Relaxed structures: AuSn4

Superlattices of AuSn4 and AuSb4 were built with (010) interfaces. Each has n planes of Sn and then n of Sb, and n was varied. Each stands free: its atoms and lattice relaxed, so the two kinds of layer share one in-plane lattice. The two pure crystals are given unstrained, in the same structure.

AuSb4 (Ccce), unstable to distortion according to a learned potential, relaxed in PBE:
{"group": "Ccce", "origin": 2, "cell": {"a": 6.435, "b": 12.941, "c": 6.624}, "sites": [["Au", "4b", 0, 0.25, 0.75], ["Sb", "16i", 0.1898, 0.1119, 0.1058]]}
